Relaxed structures: C38H40Cl6N6O2S2

Hydrostatic pressure was applied to C38H40Cl6N6O2S2. The atoms and the lattice relaxed at each pressure.

C38H40Cl6N6O2S2 (P-1), at 2 GPa, relaxed in rVV10:
{"group": "P-1", "cell": {"a": 7.831, "b": 9.307, "c": 13.557, "alpha": 98.49, "beta": 105.25, "gamma": 105.15}, "sites": [["C", "2i", 0.0154, 0.914, 0.3854], ["C", "2i", 0.0604, 0.2763, 0.5255], ["C", "2i", 0.0669, 0.1118, 0.2819], ["C", "2i", 0.0804, 0.8262, 0.4556], ["C", "2i", 0.1302, 0.0272, 0.3536], ["C", "2i", 0.1921, 0.2331, 0.0286], ["C", "2i", 0.2175, 0.1632, 0.9263], ["C", "2i", 0.2231, 0.7377, 0.1262], ["C", "2i", 0.2372, 0.4776, 0.1586], ["C", "2i", 0.2417, 0.2721, 0.5785], ["C", "2i", 0.2445, 0.6467, 0.7862], ["C", "2i", 0.2474, 0.408, 0.0517], ["C", "2i", 0.2892, 0.5242, 0.4204], ["C", "2i", 0.3258, 0.0696, 0.3972], ["C", "2i", 0.3296, 0.9066, 0.1411], ["C", "2i", 0.3303, 0.6514, 0.1941], ["C", "2i", 0.3452, 0.712, 0.3091], ["C", "2i", 0.4025, 0.3651, 0.5679], ["C", "2i", 0.4089, 0.4669, 0.4971], ["Cl", "2i", 0.2436, 0.4592, 0.8005], ["Cl", "2i", 0.3518, 0.7035, 0.691], ["Cl", "2i", 0.3562, 0.782, 0.9088], ["H", "2i", 0.04, 0.3553, 0.4751], ["H", "2i", 0.0471, 0.1845, 0.0273], ["H", "2i", 0.0906, 0.4491, 0.157], ["H", "2i", 0.0909, 0.7263, 0.1433], ["H", "2i", 0.1003, 0.6454, 0.7583], ["H", "2i", 0.112, 0.1715, 0.8574], ["H", "2i", 0.1595, 0.4437, 0.9887], ["H", "2i", 0.1847, 0.6801, 0.0432], ["H", "2i", 0.2045, 0.7037, 0.3126], ["H", "2i", 0.2049, 0.0416, 0.9189], ["H", "2i", 0.2278, 0.8414, 0.4897], ["H", "2i", 0.2489, 0.9597, 0.0873], ["H", "2i", 0.278, 0.2011, 0.0947], ["H", "2i", 0.3046, 0.4222, 0.217], ["H", "2i", 0.3552, 0.2231, 0.9217], ["H", "2i", 0.3626, 0.9742, 0.2211], ["H", "2i", 0.3914, 0.4536, 0.0498], ["H", "2i", 0.431, 0.8325, 0.3392], ["H", "2i", 0.4632, 0.9202, 0.1256], ["H", "2i", 0.4714, 0.6768, 0.1867], ["N", "2i", 0.0246, 0.1849, 0.2225], ["N", "2i", 0.4147, 0.6254, 0.3836], ["N", "2i", 0.4877, 0.1089, 0.4328], ["O", "2i", 0.1195, 0.5001, 0.3898], ["S", "2i", 0.2274, 0.1331, 0.6543]]}
